Relaxed structures: KNi2Se2

In KNi2Se2, every Ni atom was replaced by Co or Cu. Each began in the structure of KNi2Se2, and the atoms and the lattice relaxed within its symmetry.

KCu2Se2 (I4/mmm), relaxed in PBEsol (VASP):
{"group": "I4/mmm", "cell": {"a": 3.878, "c": 13.793}, "sites": [["Cu", "4d", 0, 0.5, 0.25], ["K", "2a", 0, 0, 0], ["Se", "4e", 0, 0, 0.357]]}
